Relaxed structures: Cd2Hg5Te7

One point defect at a time was put into Cd2Hg5Te7: Cd vacancy; Hg vacancy (site 3 of 3). The perfect cell has 28 atoms. Its lattice was held, and the atoms relaxed.

A neutral Cd vacancy in Cd2Hg5Te7 (I-4m2), 28-atom cell, spin-polarized, relaxed in r2SCAN:
27
Lattice="4.6576 4.6576 0 -4.6576 4.6576 0 -2.3288 2.3288 22.8752" pbc="T T T"
Te -0.003 2.326 1.638
Te 0.003 6.989 1.638
Hg -2.329 2.329 3.326
Hg -2.329 6.986 3.315
Te -2.313 4.66 4.98
Te 2.313 4.655 4.98
Hg -4.658 4.658 6.642
Hg 0 4.658 6.727
Te 0 2.306 8.324
Te 0 7.01 8.324
Cd -2.329 2.329 10.046
Cd -2.329 6.986 10.045
Te -2.185 4.658 11.644
Te 2.185 4.658 11.644
Cd -4.658 4.658 13.06
Te 0 6.831 14.5
Te -4.658 7.142 14.5
Hg -2.329 2.329 16.069
Hg -2.329 6.986 16.07
Te -2.358 4.657 17.824
Te -2.3 9.315 17.824
Hg 0 4.658 19.414
Hg -4.658 4.658 19.519
Te -4.656 7.006 21.171
Te -0.002 6.967 21.171
Hg -2.329 2.329 22.83
Hg -2.329 6.986 22.839

A neutral Cd vacancy in Cd2Hg5Te7 (I-4m2), 28-atom cell, spin-polarized, relaxed in PBEsol:
27
Lattice="4.6168 4.6168 0 -4.6168 4.6168 0 -2.3084 2.3084 22.6169" pbc="T T T"
Te -0.003 2.306 1.62
Te 0.003 6.928 1.62
Hg -2.308 2.308 3.296
Hg -2.308 6.925 3.289
Te -2.292 4.618 4.948
Te 2.292 4.615 4.948
Hg -4.617 4.617 6.599
Hg 0 4.617 6.681
Te 0 2.283 8.279
Te 0 6.951 8.279
Cd -2.308 2.308 9.984
Cd -2.308 6.925 9.984
Te -2.116 4.617 11.581
Te 2.116 4.617 11.581
Cd -4.617 4.617 12.929
Te 0 6.716 14.26
Te -4.617 7.134 14.26
Hg -2.308 2.308 15.841
Hg -2.308 6.925 15.842
Te -2.338 4.617 17.572
Te -2.279 9.234 17.572
Hg 0 4.617 19.167
Hg -4.617 4.617 19.261
Te -4.615 6.944 20.908
Te -0.002 6.906 20.908
Hg -2.308 2.308 22.561
Hg -2.308 6.925 22.568

A neutral Hg vacancy (site 3 of 3) in Cd2Hg5Te7 (I-4m2), 28-atom cell, spin-polarized, relaxed in r2SCAN:
{"group": "C222", "cell": {"a": 6.587, "b": 45.75, "c": 6.587}, "sites": [["Cd", "4g", 0, 0.2865, 0], ["Cd", "4h", 0, 0.2134, 0.5], ["Hg", "2c", 0, 0.5, 0.5], ["Hg", "4g", 0, 0.1388, 0], ["Hg", "4g", 0, 0.4343, 0], ["Hg", "4h", 0, 0.0656, 0.5], ["Hg", "4h", 0, 0.3589, 0.5], ["Te", "4k", 0.25, 0.25, 0.7496], ["Te", "8l", 0.2319, 0.0306, 0.2318], ["Te", "8l", 0.247, 0.3965, 0.747], ["Te", "8l", 0.2479, 0.177, 0.2477]]}

A neutral Hg vacancy (site 3 of 3) in Cd2Hg5Te7 (I-4m2), 28-atom cell, spin-polarized, relaxed in PBEsol:
{"group": "C222", "cell": {"a": 6.529, "b": 45.234, "c": 6.529}, "sites": [["Cd", "4g", 0, 0.2866, 0], ["Cd", "4h", 0, 0.2132, 0.5], ["Hg", "2c", 0, 0.5, 0.5], ["Hg", "4g", 0, 0.1384, 0], ["Hg", "4g", 0, 0.435, 0], ["Hg", "4h", 0, 0.065, 0.5], ["Hg", "4h", 0, 0.3594, 0.5], ["Te", "4k", 0.25, 0.25, 0.7495], ["Te", "8l", 0.2273, 0.0295, 0.2273], ["Te", "8l", 0.2468, 0.3972, 0.7468], ["Te", "8l", 0.2479, 0.1767, 0.2476]]}
